Cs2Be2PAs (P-6m2)

Cs2Be2PAs was derived from Na2Be2PAs (P-6m2) by replacing Na by Cs.

How was it computed?
r2SCAN: meta-GGA DFT (VASP), gave the structure
HSE06: hybrid DFT (VASP), at the r2SCAN geometry

Computing times, on virtual CPUs of a shared Intel Xeon server
Method | k-points | One run
r2SCAN (VASP) | 7×7×3 | not given
rSCAN (GPAW) | 7×7×3 | 82 s on 2 CPUs
mTASK (VASP) | 7×7×3 | not given
SOGGA11-X (VASP) | 4×4×2 | not given
HSE06 (VASP) | 4×4×2 | not given
One run is the wall time to compute the 6-atom cell from scratch, at fixed geometry with those k-points, plus any analysis of its bands, orbitals and charges, which differs between methods.

The cell's proportions changed by 29% as it relaxed. The formation energy's elemental references include orthorhombic P. For the thermal conductivity, force constants were fitted to randomly displaced supercells, with k-meshes of their own, for the phonons' Boltzmann equation with three-phonon, four-phonon and isotope scattering. The crystal is perfect, ordered and at its 0 K volume, and conduction and scattering by electrons are left out. With r2SCAN or PBEsol, half of about 90 measured crystals came within a fifth and nine in ten within a factor of 2, not counting the softest and most anharmonic, for which no value is given. Where no program gave Born charges under r2SCAN, PBEsol's were used, which in eleven tests changed a value by up to 4%. A random alloy can conduct several times less than an ordered one, and tens of times less if its masses differ widely.

What does the calculation predict?
Method | Band gap (eV) | Formation energy (eV/atom) | Volume per atom (Å³) | Mean lattice thermal conductivity at 300 K (W/(m K))
r2SCAN | 0.49 | −0.452 | 25.46 | 8.87
HSE06 | 0.90 | n/a | n/a | n/a

In r2SCAN the gap is indirect; the valence edge is mainly As p; the conduction edge is mainly Cs d and Be p. SOGGA11-X typically makes a semiconductor's gap 1.6 eV too wide. The hybrid SOGGA11-X in the program VASP disagrees on the band gap, giving 2.44 eV. mTASK in the program VASP disagrees on the band gap, giving 1.56 eV.

What is known of its stability?
At 0 K, r2SCAN finds no imaginary vibration at the zone centre, though the machine-learned potential PET-OMat-S finds it unstable, with imaginary vibration at the zone centre (down to 34i cm⁻¹).

Where are the atoms?
Hexagonal, P-6m2 (No. 187), with a = 3.854 Å, c = 11.877 Å
Be 1c (1/3, 2/3, 0), 1f (2/3, 1/3, 1/2)
Cs 2g (0, 0, 0.2475)
P 1e (2/3, 1/3, 0)
As 1d (1/3, 2/3, 1/2)